Relaxed structures: RuRh

The crystal structure of RuRh was changed from P2/m to CuPt type or CsCl type. The composition was held, and the atoms and the lattice relaxed within each structure's symmetry.

RuRh (Pm-3m), spin-polarized, unstable to distortion according to a learned potential, relaxed in PBE (Quantum ESPRESSO):
{"group": "Pm-3m", "cell": {"a": 3.067}, "sites": [["Rh", "1b", 0.5, 0.5, 0.5], ["Ru", "1a", 0, 0, 0]]}
